Relaxed structures from a DFT study of interstitial Cr in GeO2 (P3121)

They can include metastable forms and reference structures, such as a clean host or a free molecule. Learned potentials proposed many of the starting structures, and made any amorphous part.

A periodic cell (CrGe24O48, charge +2, net moment 4 μB), relaxed in HSE06:
73
Lattice="-4.9875 -8.6387 0 -9.9751 0 0 0 0 -11.3487" pbc="T T T"
O -9.178 -4.618 -10.851
O -6.911 -0.534 -10.854
O -4.256 -4.701 -10.834
O -1.65 -0.36 -10.817
Cr -10.289 -8.098 -10.399
O -13.859 -7.32 -9.962
O -8.553 -7.239 -9.951
O -6.344 -3.068 -9.993
O -11.253 -2.983 -9.97
Ge -10.187 -4.247 -9.46
Ge -7.923 -0.018 -9.452
Ge -7.501 -8.593 -9.383
Ge -5.237 -4.302 -9.448
O -11.093 -5.664 -9.023
O -6.224 -5.626 -8.919
O -3.738 -1.121 -8.944
O -8.878 -1.265 -8.804
O -11.469 -8.165 -8.513
O -9.202 -3.911 -8.075
O -4.236 -3.796 -8.129
O -6.59 -8.202 -7.992
Ge -11.034 -6.676 -7.597
Ge -3.628 -2.265 -7.591
Ge -6.054 -6.62 -7.496
Ge -8.63 -2.392 -7.471
O -6.95 -2.528 -7.092
O -1.982 -2.503 -7.097
O -9.426 -6.992 -7.039
O -4.406 -6.857 -7.025
O -11.914 -6.071 -6.247
O -6.967 -5.985 -6.169
O -4.478 -1.635 -6.214
O -9.471 -1.791 -6.085
Ge -8.605 -6.275 -5.662
Ge -6.107 -1.921 -5.688
Ge -13.541 -6.225 -5.637
Ge -1.171 -1.959 -5.65
O -9.303 -4.753 -5.205
O -6.78 -0.391 -5.205
O -4.142 -4.666 -5.139
O -1.75 -0.41 -5.12
O -13.677 -7.274 -4.258
O -11.345 -3.073 -4.318
O -6.253 -3.003 -4.339
O -8.731 -7.282 -4.247
Ge -7.744 -8.632 -3.77
Ge -10.278 -4.348 -3.824
Ge -5.206 -4.282 -3.807
Ge -7.724 -0.001 -3.795
O -6.195 -5.644 -3.372
O -8.794 -1.277 -3.292
O -11.22 -5.686 -3.217
O -3.82 -1.261 -3.244
O -11.689 -8.29 -2.41
O -6.79 -8.207 -2.37
O -9.308 -3.934 -2.438
O -4.331 -3.853 -2.358
Ge -6.08 -6.677 -1.99
Ge -8.693 -2.387 -1.966
Ge -11.144 -6.742 -1.859
Ge -3.706 -2.311 -1.867
O -7.056 -2.713 -1.47
O -4.475 -6.929 -1.393
O -2.077 -2.554 -1.327
O -9.636 -7.111 -0.946
O -6.929 -5.91 -0.648
O -9.472 -1.749 -0.541
O -4.64 -1.64 -0.514
O -11.988 -6.177 -0.433
Ge -6.264 -2.117 -0.078
Ge -3.696 -6.255 0
Ge -8.491 -6.106 -0.009
Ge -1.136 -1.937 -0.012

A periodic cell (CrGe24O48, charge +1, net moment 5 μB), relaxed in HSE06:
73
Lattice="-4.9875 -8.6387 0 -9.9751 0 0 0 0 -11.3487" pbc="T T T"
Ge -11.098 -1.985 -11.343
O -4.184 -4.791 -10.817
O -9.01 -4.605 -10.753
O -1.704 -0.438 -10.797
O -6.747 -0.465 -10.723
Cr -10.605 -7.249 -10.617
O -13.838 -7.435 -9.979
O -8.655 -7.314 -10.05
O -11.262 -3.109 -10.006
O -6.244 -3.068 -9.987
Ge -5.205 -4.357 -9.458
Ge -10.14 -4.303 -9.434
Ge -7.882 -0.111 -9.383
Ge -2.69 -0.036 -9.432
O -11.016 -5.831 -9.076
O -6.26 -5.649 -8.961
O -8.851 -1.441 -8.893
O -3.799 -1.277 -8.949
O -11.782 -8.253 -8.1
O -6.741 -8.223 -8.05
O -4.215 -3.915 -8.098
O -9.325 -3.972 -7.94
Ge -3.642 -2.359 -7.574
Ge -11.126 -6.74 -7.521
Ge -6.148 -6.669 -7.544
Ge -8.66 -2.436 -7.455
O -1.988 -2.543 -7.072
O -9.507 -6.999 -6.965
O -4.503 -6.894 -7.037
O -6.993 -2.64 -7.034
O -12.001 -5.934 -6.269
O -7.022 -5.996 -6.201
O -4.495 -1.704 -6.207
O -9.488 -1.687 -6.125
Ge -3.648 -6.207 -5.684
Ge -6.132 -1.94 -5.686
Ge -1.181 -1.887 -5.673
Ge -8.646 -6.247 -5.638
O -9.27 -4.696 -5.156
O -4.225 -4.653 -5.175
O -6.784 -0.393 -5.235
O -1.808 -0.345 -5.173
O -13.717 -7.276 -4.31
O -6.268 -2.964 -4.282
O -11.295 -2.943 -4.291
O -8.776 -7.26 -4.215
Ge -12.724 -8.623 -3.835
Ge -7.766 -8.612 -3.775
Ge -5.223 -4.263 -3.801
Ge -10.246 -4.228 -3.795
O -6.205 -5.635 -3.364
O -8.768 -1.255 -3.255
O -3.788 -1.284 -3.257
O -11.305 -5.514 -3.25
O -11.634 -8.23 -2.515
O -6.757 -8.215 -2.402
O -9.249 -3.876 -2.406
O -4.272 -3.886 -2.388
Ge -11.07 -6.677 -2.009
Ge -6.008 -6.705 -2.017
Ge -8.62 -2.333 -1.895
Ge -3.633 -2.348 -1.885
O -4.378 -6.978 -1.471
O -6.978 -2.59 -1.385
O -1.992 -2.603 -1.37
O -9.522 -6.904 -1.148
O -6.735 -5.956 -0.59
O -9.455 -1.712 -0.494
O -4.489 -1.679 -0.507
O -11.946 -6.308 -0.449
Ge -3.696 -6.363 0.001
Ge -8.348 -6.086 -0.033
Ge -6.117 -2.005 0

A periodic cell (CrGe24O48, net moment 4 μB), relaxed in HSE06:
73
Lattice="-4.9875 -8.6387 0 -9.9751 0 0 0 0 -11.3487" pbc="T T T"
Ge -6.115 -2.059 -11.272
Ge -1.193 -1.857 -11.29
O -8.968 -4.369 -10.894
O -4.105 -4.832 -10.802
O -1.911 -0.381 -10.721
Cr -10.418 -7.417 -10.636
O -6.676 -0.503 -10.62
O -13.755 -7.429 -10.045
O -11.188 -2.997 -9.973
O -6.175 -3.17 -9.95
Ge -10.057 -4.244 -9.553
Ge -5.186 -4.518 -9.453
O -9.252 -7.9 -9.287
Ge -2.892 -0.24 -9.263
Ge -7.834 -0.063 -9.346
O -11.017 -5.7 -9.145
O -6.256 -5.817 -9.007
O -3.571 -1.824 -8.979
O -8.804 -1.397 -8.887
O -6.792 -8.382 -7.97
O -11.857 -8.133 -8.028
O -4.271 -4.211 -7.987
O -9.278 -3.951 -8.013
Ge -6.207 -6.801 -7.554
Ge -11.082 -6.616 -7.627
Ge -3.59 -2.684 -7.491
Ge -8.649 -2.432 -7.477
O -4.564 -7.013 -7.013
O -6.989 -2.64 -7.038
O -9.546 -6.849 -6.91
O -1.952 -2.76 -6.926
O -12.05 -5.836 -6.412
O -7.026 -5.987 -6.24
O -4.46 -1.84 -6.233
O -9.481 -1.689 -6.15
Ge -3.643 -6.214 -5.772
Ge -6.099 -1.982 -5.692
Ge -1.161 -1.884 -5.652
Ge -8.633 -6.18 -5.609
O -4.228 -4.674 -5.205
O -6.707 -0.423 -5.244
O -1.772 -0.335 -5.168
O -9.202 -4.636 -5.04
O -13.607 -7.247 -4.37
O -8.786 -7.327 -4.316
O -6.251 -2.993 -4.284
O -11.252 -2.841 -4.213
Ge -12.638 -8.586 -3.863
Ge -7.733 -8.587 -3.771
Ge -5.203 -4.297 -3.814
Ge -10.257 -4.168 -3.73
O -6.176 -5.663 -3.384
O -11.45 -5.386 -3.322
O -3.759 -1.262 -3.25
O -8.705 -1.166 -3.238
O -11.534 -8.154 -2.579
O -6.747 -8.177 -2.392
O -4.271 -3.869 -2.401
O -9.34 -3.699 -2.34
Ge -10.996 -6.568 -2.137
Ge -6.085 -6.632 -1.938
O -9.317 -6.334 -1.884
Ge -3.642 -2.331 -1.883
Ge -8.684 -2.19 -1.828
O -4.413 -6.904 -1.469
O -2.027 -2.569 -1.303
O -7.056 -2.496 -1.3
O -6.886 -5.84 -0.629
O -11.817 -6.37 -0.523
O -4.534 -1.688 -0.52
O -9.565 -1.457 -0.514
Ge -8.602 -6.066 -0.179
Ge -13.544 -6.367 -0.062

A periodic cell (CrGe24O48, charge +6), relaxed in HSE06:
73
Lattice="-4.9875 -8.6387 0 -9.9751 0 0 0 0 -11.3487" pbc="T T T"
Ge -8.161 -6.238 -11.332
Ge -6.007 -1.883 -11.286
Ge -4.831 -6.662 -11.117
O -8.659 -4.57 -11.108
O -6.828 -0.431 -10.774
O -1.676 -0.489 -10.748
O -4.08 -5.023 -10.513
Cr -12.215 -4.877 -10.334
O -11.147 -3.35 -10.298
O -8.639 -7.243 -10.01
Ge -9.277 -3.455 -9.961
O -6.245 -3.083 -10.014
O -14.191 -7.688 -9.866
Ge -7.972 -0.225 -9.509
Ge -2.82 -0.027 -9.47
Ge -5.296 -4.283 -9.244
O -11.807 -5.628 -9.071
O -8.778 -1.824 -9.114
O -3.877 -1.322 -9.007
O -6.193 -5.718 -8.925
O -9.27 -4.081 -8.309
O -6.826 -8.311 -8.077
O -12.169 -8.553 -7.988
O -4.204 -3.868 -7.998
Ge -6.306 -6.773 -7.504
Ge -3.708 -2.251 -7.537
Ge -8.751 -2.676 -7.403
O -2.065 -2.501 -7.084
O -7.084 -2.782 -6.967
O -9.823 -7.274 -6.774
O -4.745 -6.979 -6.766
Ge -11.506 -7.632 -6.709
O -7.295 -6.011 -6.298
O -9.546 -1.672 -6.262
O -4.656 -1.574 -6.237
O -12.205 -6.241 -5.972
Ge -8.901 -6.203 -5.744
Ge -6.232 -1.985 -5.689
Ge -1.247 -1.775 -5.75
Ge -3.904 -6.099 -5.56
O -9.448 -4.596 -5.399
O -6.892 -0.279 -5.308
O -1.938 -0.223 -5.325
O -4.353 -4.503 -5.132
O -11.285 -2.739 -4.292
O -6.375 -2.797 -4.173
O -8.833 -7.132 -4.114
O -13.871 -7.189 -4.013
Ge -10.212 -4.034 -3.906
Ge -7.662 -8.541 -3.796
Ge -12.58 -8.449 -3.66
Ge -5.323 -4.114 -3.712
O -6.103 -5.618 -3.299
O -10.989 -5.45 -3.231
O -3.821 -1.041 -3.201
O -8.645 -0.97 -2.965
O -11.232 -8.082 -2.663
Ge -5.242 -6.98 -2.677
Ge -10.06 -6.795 -2.693
O -9.002 -3.723 -2.695
O -6.4 -8.261 -2.631
O -4.311 -3.749 -2.368
Ge -8.438 -2.33 -1.875
Ge -3.681 -2.21 -1.926
O -2.005 -2.555 -1.534
O -8.941 -6.879 -1.408
O -4.142 -7.025 -1.33
O -6.819 -2.521 -1.342
O -4.356 -1.653 -0.41
O -6.426 -6.254 -0.308
O -9.422 -2.066 -0.344
O -11.717 -5.717 -0.154
Ge -1.208 -1.926 -0.174

A periodic cell (CrGe24O48, charge +6), relaxed in DD-RSH-CAM:
73
Lattice="-4.9875 -8.6387 0 -9.9751 0 0 0 0 -11.3487" pbc="T T T"
Ge -4.331 -6.422 -11.277
Ge -5.954 -1.854 -11.344
Cr -10.883 -7.166 -11.2
O -8.424 -4.736 -10.773
O -6.513 -0.16 -10.661
O -4.128 -4.883 -10.569
O -1.522 -0.714 -10.622
O -11.028 -3.478 -10.507
Ge -7.417 -6.058 -10.43
O -14.019 -7.619 -10.102
O -6.165 -2.97 -10.063
O -8.305 -7.446 -10.047
O -10.508 -6.166 -10.02
Ge -9.811 -4.383 -9.812
Ge -5.171 -4.2 -9.386
Ge -2.585 -0.252 -9.393
Ge -7.949 -0.081 -9.398
O -8.661 -1.578 -9.072
O -6.349 -5.612 -9.022
O -3.787 -1.346 -8.9
O -11.946 -8.113 -8.165
O -9.405 -4.056 -8.192
O -6.663 -8.283 -8.053
O -4.46 -3.833 -7.91
Ge -8.801 -2.528 -7.604
Ge -6.279 -6.739 -7.486
Ge -3.796 -2.3 -7.457
O -4.661 -6.611 -7.027
O -7.216 -2.747 -6.986
O -2.21 -2.545 -6.914
Ge -11.467 -7.558 -6.648
O -9.79 -7.242 -6.609
O -9.664 -1.676 -6.398
O -7.276 -6.104 -6.259
O -4.788 -1.546 -6.277
O -12.189 -6.166 -5.987
Ge -6.343 -1.983 -5.74
Ge -1.249 -1.84 -5.694
Ge -8.852 -6.196 -5.638
Ge -3.89 -6.035 -5.595
O -7.005 -0.269 -5.498
O -9.339 -4.641 -5.209
O -1.893 -0.297 -5.174
O -4.42 -4.514 -5.056
O -14.033 -7.229 -4.333
O -11.195 -2.801 -4.268
O -6.386 -2.769 -4.231
O -8.896 -7.185 -4.001
Ge -12.888 -8.433 -3.946
Ge -10.131 -4.037 -3.782
Ge -7.714 -8.61 -3.733
Ge -5.36 -4.047 -3.685
O -8.704 -1.135 -3.333
O -6.334 -5.387 -3.158
O -3.838 -1.105 -3.155
O -10.957 -5.424 -3.139
O -11.508 -8.124 -2.972
Ge -10.307 -6.947 -2.869
O -9 -3.699 -2.543
O -6.77 -8.051 -2.42
O -4.399 -3.68 -2.319
Ge -5.885 -6.644 -2.124
Ge -8.473 -2.176 -1.976
Ge -3.603 -2.236 -1.866
O -4.246 -6.823 -1.605
O -1.947 -2.456 -1.535
O -6.858 -2.174 -1.386
O -9.838 -7.168 -1.117
O -9.382 -1.662 -0.619
O -12.133 -6.557 -0.407
O -4.344 -1.568 -0.438
O -6.187 -6.293 -0.297
Ge -10.981 -2.062 -0.165

A periodic cell (CrGe24O48, charge +4, net moment 2 μB), relaxed in DD-RSH-CAM:
73
Lattice="-4.9875 -8.6387 0 -9.9751 0 0 0 0 -11.3487" pbc="T T T"
Ge -3.875 -6.443 -11.312
Ge -8.387 -6.249 -11.239
O -6.717 -0.562 -10.877
O -8.794 -4.693 -10.681
O -1.68 -0.489 -10.662
O -4.253 -4.943 -10.648
Ge -8.426 -0.698 -10.369
Cr -10.808 -7.402 -10.348
O -13.958 -7.742 -10.171
O -11.083 -3.173 -10.163
O -6.153 -3.075 -10.053
O -8.794 -7.487 -9.994
Ge -9.938 -4.232 -9.486
Ge -5.269 -4.379 -9.364
Ge -2.715 -0.105 -9.333
O -10.8 -5.762 -9.179
O -8.787 -1.689 -9.069
O -6.347 -5.626 -8.888
O -3.782 -1.351 -8.896
O -11.51 -7.944 -8.585
O -6.833 -8.163 -8.008
O -4.291 -3.922 -8.045
O -9.324 -3.953 -7.926
Ge -6.23 -6.641 -7.485
Ge -10.992 -6.475 -7.544
Ge -8.634 -2.419 -7.486
Ge -3.677 -2.414 -7.511
O -2.037 -2.588 -7.051
O -4.602 -6.856 -7.017
O -7.006 -2.531 -7.022
O -9.506 -6.878 -6.884
O -12.118 -5.859 -6.482
O -9.537 -1.674 -6.254
O -7.066 -5.953 -6.155
O -4.532 -1.713 -6.21
Ge -3.695 -6.156 -5.749
Ge -6.133 -1.935 -5.652
Ge -1.18 -1.916 -5.717
Ge -8.631 -6.207 -5.522
O -4.247 -4.65 -5.164
O -6.746 -0.395 -5.202
O -1.805 -0.394 -5.239
O -9.351 -4.75 -4.986
O -13.566 -7.168 -4.365
O -6.243 -2.962 -4.279
O -11.239 -2.909 -4.303
O -8.712 -7.289 -4.198
Ge -12.633 -8.501 -3.853
Ge -2.721 -0.002 -3.853
Ge -5.198 -4.237 -3.792
Ge -10.261 -4.15 -3.665
O -6.22 -5.527 -3.28
O -3.72 -1.267 -3.282
O -8.675 -1.067 -3.16
O -11.264 -5.332 -2.886
O -6.685 -8.227 -2.526
O -11.606 -8.089 -2.512
O -4.204 -3.834 -2.431
O -9.279 -3.661 -2.323
Ge -6.066 -6.714 -2.077
Ge -3.517 -2.337 -1.978
Ge -8.471 -2.226 -1.95
Ge -11.212 -6.61 -1.801
O -4.454 -6.881 -1.497
O -6.919 -2.578 -1.363
O -1.871 -2.47 -1.434
O -9.832 -6.882 -0.713
O -6.885 -6.238 -0.607
O -4.342 -1.731 -0.561
O -9.324 -1.552 -0.385
O -12.109 -6.498 -0.243
Ge -5.919 -2.093 -0.065
Ge -1.138 -1.95 -0.002

A periodic cell (CrGe24O48, charge +3, net moment 3 μB), relaxed in DD-RSH-CAM:
73
Lattice="-4.9875 -8.6387 0 -9.9751 0 0 0 0 -11.3487" pbc="T T T"
Ge -3.875 -6.439 -11.31
Ge -8.366 -6.191 -11.259
O -1.769 -0.471 -10.787
O -6.648 -0.449 -10.794
O -4.283 -4.906 -10.72
O -8.815 -4.647 -10.711
Cr -10.743 -7.307 -10.404
O -14.01 -7.648 -10.095
O -11.066 -3.061 -10.087
O -8.755 -7.423 -10.012
O -6.187 -3.025 -10.022
Ge -9.943 -4.181 -9.497
Ge -7.909 -0.17 -9.547
Ge -5.264 -4.339 -9.409
Ge -2.706 -0.105 -9.408
O -10.783 -5.715 -9.193
O -6.325 -5.603 -8.919
O -3.77 -1.33 -8.902
O -8.675 -1.457 -8.824
O -11.625 -7.886 -8.698
O -6.787 -8.18 -8.092
O -4.262 -3.905 -8.092
O -9.245 -3.914 -7.971
Ge -11.097 -6.565 -7.629
Ge -6.233 -6.652 -7.541
Ge -3.64 -2.403 -7.539
Ge -8.588 -2.437 -7.382
O -2.005 -2.597 -7.057
O -9.602 -6.959 -6.953
O -4.616 -6.877 -7.025
O -6.954 -2.59 -6.951
O -12.139 -5.905 -6.497
O -7.136 -6.028 -6.229
O -4.474 -1.733 -6.202
O -9.511 -1.743 -6.137
Ge -3.701 -6.196 -5.745
Ge -1.183 -1.96 -5.682
Ge -8.708 -6.294 -5.612
Ge -6.065 -1.947 -5.616
O -4.252 -4.691 -5.159
O -6.708 -0.408 -5.198
O -1.812 -0.439 -5.207
O -9.392 -4.817 -5.08
O -13.573 -7.23 -4.379
O -8.761 -7.352 -4.261
O -11.266 -2.982 -4.3
O -6.194 -2.97 -4.251
Ge -12.637 -8.563 -3.847
Ge -5.191 -4.276 -3.777
Ge -2.763 -0.04 -3.843
Ge -10.238 -4.212 -3.714
O -6.2 -5.596 -3.324
O -3.744 -1.312 -3.258
O -8.667 -1.152 -3.231
O -11.258 -5.399 -2.962
O -6.753 -8.23 -2.505
O -11.614 -8.122 -2.506
O -4.231 -3.881 -2.401
O -9.192 -3.759 -2.433
Ge -6.065 -6.74 -2.076
Ge -3.58 -2.369 -1.92
Ge -8.578 -2.245 -1.918
Ge -11.208 -6.631 -1.83
O -4.458 -6.912 -1.486
O -1.968 -2.582 -1.367
O -6.979 -2.529 -1.366
O -9.801 -6.833 -0.759
O -6.87 -6.169 -0.636
O -4.444 -1.717 -0.557
O -9.443 -1.64 -0.541
O -12.102 -6.478 -0.267
Ge -6.037 -2.028 -0.05
Ge -11.066 -1.928 -0.051

A periodic cell (CrGe24O48, charge +2, net moment 4 μB), relaxed in DD-RSH-CAM:
73
Lattice="-4.9875 -8.6387 0 -9.9751 0 0 0 0 -11.3487" pbc="T T T"
O -4.267 -4.755 -10.808
O -9.144 -4.682 -10.789
O -6.881 -0.599 -10.787
O -1.609 -0.416 -10.764
Cr -10.171 -8.265 -10.408
O -6.35 -3.137 -10.053
O -13.796 -7.354 -10.013
O -8.486 -7.304 -10.013
O -11.203 -3.026 -10.009
Ge -10.162 -4.262 -9.455
Ge -5.24 -4.311 -9.462
Ge -7.447 -8.588 -9.371
Ge -7.886 -0.014 -9.439
O -11.061 -5.644 -8.987
O -6.169 -5.623 -8.882
O -3.709 -1.068 -8.932
O -8.838 -1.223 -8.766
O -11.492 -8.134 -8.489
O -4.272 -3.714 -8.188
O -9.218 -3.848 -8.095
O -6.566 -8.161 -8.003
Ge -11.044 -6.673 -7.604
Ge -3.659 -2.229 -7.609
Ge -6.051 -6.605 -7.475
Ge -8.659 -2.362 -7.467
O -2.042 -2.46 -7.099
O -9.458 -6.975 -7.034
O -4.443 -6.819 -6.955
O -7.01 -2.498 -7.045
O -11.937 -6.104 -6.272
O -4.533 -1.64 -6.263
O -7.012 -6.003 -6.201
O -9.539 -1.802 -6.116
Ge -8.619 -6.294 -5.68
Ge -1.209 -1.984 -5.665
Ge -6.123 -1.926 -5.685
Ge -13.522 -6.224 -5.616
O -9.313 -4.803 -5.197
O -4.094 -4.691 -5.082
O -1.787 -0.482 -5.084
O -6.761 -0.431 -5.142
O -11.343 -3.132 -4.39
O -6.197 -3.031 -4.381
O -13.611 -7.273 -4.264
O -8.703 -7.309 -4.298
Ge -10.277 -4.36 -3.852
Ge -12.681 -8.625 -3.771
Ge -7.746 -8.627 -3.766
Ge -5.168 -4.269 -3.802
O -6.129 -5.617 -3.35
O -8.765 -1.225 -3.26
O -11.158 -5.682 -3.196
O -3.813 -1.206 -3.177
O -9.325 -3.87 -2.509
O -11.689 -8.242 -2.403
O -6.788 -8.155 -2.415
O -4.343 -3.783 -2.368
Ge -6.085 -6.657 -1.998
Ge -8.716 -2.366 -1.994
Ge -11.144 -6.717 -1.846
Ge -3.732 -2.274 -1.842
O -7.104 -2.675 -1.471
O -4.521 -6.911 -1.359
O -2.135 -2.499 -1.279
O -9.668 -7.07 -0.933
O -6.983 -5.927 -0.703
O -9.507 -1.791 -0.579
O -12.032 -6.146 -0.487
O -4.703 -1.652 -0.511
Ge -6.309 -2.148 -0.085
Ge -3.697 -6.27 -0.007
Ge -8.497 -6.14 -0.009
Ge -1.133 -1.961 -0.005

A periodic cell (CrGe24O48, charge +1, net moment 5 μB), relaxed in DD-RSH-CAM:
73
Lattice="-4.9875 -8.6387 0 -9.9751 0 0 0 0 -11.3487" pbc="T T T"
Ge -3.697 -6.392 -11.34
Ge -11.109 -1.998 -11.338
O -4.19 -4.854 -10.787
O -1.705 -0.489 -10.755
O -9.014 -4.681 -10.728
O -6.731 -0.502 -10.677
Cr -10.607 -7.275 -10.59
O -8.636 -7.352 -10.092
O -13.808 -7.479 -10.008
O -11.208 -3.134 -10.035
O -6.207 -3.096 -10.032
Ge -5.192 -4.357 -9.466
Ge -10.119 -4.314 -9.442
Ge -7.869 -0.121 -9.379
Ge -2.679 -0.028 -9.429
O -10.97 -5.821 -9.063
O -6.225 -5.619 -8.928
O -8.811 -1.428 -8.859
O -3.765 -1.247 -8.912
O -11.776 -8.194 -8.151
O -6.749 -8.166 -8.081
O -4.217 -3.866 -8.141
O -9.339 -3.937 -7.967
Ge -3.659 -2.345 -7.576
Ge -11.132 -6.717 -7.533
Ge -6.161 -6.646 -7.542
Ge -8.68 -2.435 -7.451
O -4.552 -6.867 -6.999
O -7.044 -2.625 -6.999
O -2.039 -2.523 -7.04
O -9.551 -6.97 -6.941
O -12.045 -5.953 -6.317
O -7.071 -6.014 -6.233
O -9.536 -1.726 -6.151
O -4.549 -1.732 -6.245
Ge -3.653 -6.215 -5.688
Ge -6.15 -1.959 -5.686
Ge -1.199 -1.913 -5.669
Ge -8.659 -6.263 -5.641
O -6.79 -0.442 -5.204
O -9.29 -4.75 -5.13
O -4.211 -4.688 -5.15
O -1.811 -0.4 -5.147
O -13.659 -7.284 -4.341
O -8.728 -7.284 -4.253
O -11.266 -2.976 -4.319
O -6.224 -2.99 -4.314
Ge -12.696 -8.61 -3.83
Ge -7.737 -8.606 -3.776
Ge -5.193 -4.259 -3.805
Ge -10.233 -4.231 -3.792
O -6.141 -5.616 -3.342
O -11.257 -5.488 -3.193
O -8.726 -1.209 -3.222
O -3.74 -1.246 -3.219
O -11.624 -8.174 -2.542
O -9.241 -3.812 -2.45
O -6.736 -8.166 -2.442
O -4.269 -3.826 -2.42
Ge -11.08 -6.659 -1.981
Ge -5.997 -6.687 -2.021
Ge -8.634 -2.302 -1.9
Ge -3.645 -2.32 -1.882
O -4.396 -6.95 -1.452
O -7.027 -2.546 -1.351
O -2.042 -2.577 -1.326
O -9.556 -6.864 -1.125
O -6.763 -5.984 -0.621
O -9.502 -1.73 -0.526
O -4.537 -1.685 -0.541
O -11.968 -6.366 -0.442
Ge -8.347 -6.119 -0.042
Ge -6.131 -2.011 0

A periodic cell (CrGe24O48, net moment 4 μB), relaxed in DD-RSH-CAM:
73
Lattice="-4.9875 -8.6387 0 -9.9751 0 0 0 0 -11.3487" pbc="T T T"
Ge -6.125 -2.078 -11.267
Ge -1.209 -1.863 -11.277
O -8.984 -4.429 -10.894
O -4.089 -4.897 -10.762
O -1.915 -0.418 -10.68
Cr -10.418 -7.463 -10.623
O -6.656 -0.555 -10.57
O -13.718 -7.484 -10.09
O -6.118 -3.2 -9.983
O -11.153 -3.022 -10.005
Ge -10.048 -4.255 -9.568
Ge -5.16 -4.525 -9.45
O -9.237 -7.931 -9.267
Ge -7.817 -0.075 -9.343
Ge -2.878 -0.235 -9.242
O -10.974 -5.692 -9.136
O -6.207 -5.802 -8.981
O -3.508 -1.811 -8.942
O -8.774 -1.378 -8.855
O -11.848 -8.085 -8.078
O -9.287 -3.916 -8.055
O -6.789 -8.335 -7.989
O -4.268 -4.176 -8.011
Ge -6.214 -6.781 -7.552
Ge -11.089 -6.598 -7.641
Ge -3.597 -2.679 -7.487
Ge -8.674 -2.428 -7.482
O -4.607 -6.974 -6.981
O -7.046 -2.63 -7.01
O -9.603 -6.82 -6.869
O -2.001 -2.757 -6.874
O -12.096 -5.851 -6.47
O -7.08 -6.003 -6.279
O -4.515 -1.877 -6.271
O -9.53 -1.722 -6.181
Ge -3.644 -6.217 -5.776
Ge -6.12 -2.006 -5.702
Ge -8.648 -6.19 -5.609
Ge -1.174 -1.904 -5.639
O -4.216 -4.707 -5.187
O -6.717 -0.479 -5.217
O -1.784 -0.384 -5.145
O -9.223 -4.688 -5.003
O -13.555 -7.265 -4.414
O -8.729 -7.328 -4.332
O -6.213 -3.018 -4.319
O -11.206 -2.855 -4.224
Ge -12.615 -8.583 -3.866
Ge -7.708 -8.575 -3.77
Ge -5.17 -4.285 -3.823
Ge -10.246 -4.171 -3.716
O -6.105 -5.639 -3.369
O -11.447 -5.339 -3.272
O -3.715 -1.218 -3.21
O -8.656 -1.127 -3.187
O -11.525 -8.096 -2.624
O -6.725 -8.123 -2.432
O -4.259 -3.807 -2.441
O -9.333 -3.653 -2.368
Ge -11.022 -6.54 -2.13
Ge -6.074 -6.608 -1.951
O -9.367 -6.278 -1.879
Ge -3.65 -2.302 -1.882
Ge -8.701 -2.172 -1.82
O -4.435 -6.868 -1.444
O -2.075 -2.534 -1.262
O -7.114 -2.474 -1.244
O -6.916 -5.841 -0.685
O -4.584 -1.701 -0.558
O -11.837 -6.428 -0.534
O -9.614 -1.484 -0.534
Ge -8.601 -6.076 -0.219
Ge -13.54 -6.396 -0.056

A periodic cell (CrGe24O48, charge +6), relaxed in DD-RSH-CAM:
73
Lattice="-4.9875 -8.6387 0 -9.9751 0 0 0 0 -11.3487" pbc="T T T"
Ge -8.141 -6.258 -11.336
O -11.712 -5.804 -11.333
Ge -6.001 -1.902 -11.265
Ge -4.801 -6.653 -11.124
O -8.644 -4.618 -11.104
O -1.653 -0.562 -10.689
O -6.793 -0.481 -10.71
O -4.08 -5.047 -10.479
O -11.163 -3.391 -10.354
Cr -12.229 -4.891 -10.276
O -8.591 -7.291 -10.053
Ge -9.277 -3.432 -10.07
O -6.218 -3.126 -10.048
O -14.137 -7.71 -9.942
Ge -7.956 -0.225 -9.499
Ge -2.785 -0.032 -9.46
Ge -5.301 -4.309 -9.257
O -8.754 -1.811 -9.167
O -11.875 -5.528 -8.98
O -3.845 -1.293 -8.986
O -6.159 -5.723 -8.879
O -9.299 -4.016 -8.422
O -6.81 -8.283 -8.091
O -12.204 -8.508 -7.985
O -4.267 -3.817 -8.023
Ge -6.306 -6.774 -7.492
Ge -8.801 -2.645 -7.501
Ge -3.775 -2.232 -7.544
O -7.184 -2.756 -6.963
O -2.183 -2.507 -7.02
Ge -11.522 -7.693 -6.669
O -9.862 -7.321 -6.675
O -4.786 -6.954 -6.714
O -9.644 -1.698 -6.378
O -7.338 -6.073 -6.319
O -4.778 -1.574 -6.306
O -12.23 -6.322 -5.948
Ge -1.281 -1.807 -5.762
Ge -8.911 -6.237 -5.735
Ge -6.308 -2.005 -5.711
Ge -3.898 -6.118 -5.544
O -9.456 -4.653 -5.392
O -6.951 -0.313 -5.303
O -1.954 -0.279 -5.302
O -4.325 -4.538 -5.118
O -11.223 -2.76 -4.326
O -6.353 -2.83 -4.224
O -8.787 -7.118 -4.104
O -13.852 -7.194 -4.007
Ge -10.166 -4.034 -3.924
Ge -7.633 -8.517 -3.799
Ge -12.57 -8.433 -3.656
Ge -5.285 -4.096 -3.739
O -6.021 -5.582 -3.281
O -10.872 -5.421 -3.178
O -3.788 -0.952 -3.141
O -8.591 -0.899 -2.859
O -11.191 -8.032 -2.765
O -8.955 -3.629 -2.774
O -6.368 -8.195 -2.685
Ge -5.204 -6.956 -2.695
Ge -9.993 -6.799 -2.709
O -4.299 -3.653 -2.43
Ge -8.43 -2.31 -1.867
Ge -3.683 -2.155 -1.926
O -2.019 -2.458 -1.548
O -8.914 -6.863 -1.412
O -4.158 -6.964 -1.34
O -6.849 -2.489 -1.296
O -4.377 -1.689 -0.415
O -9.454 -2.176 -0.335
O -6.414 -6.284 -0.212
Ge -1.235 -1.965 -0.157
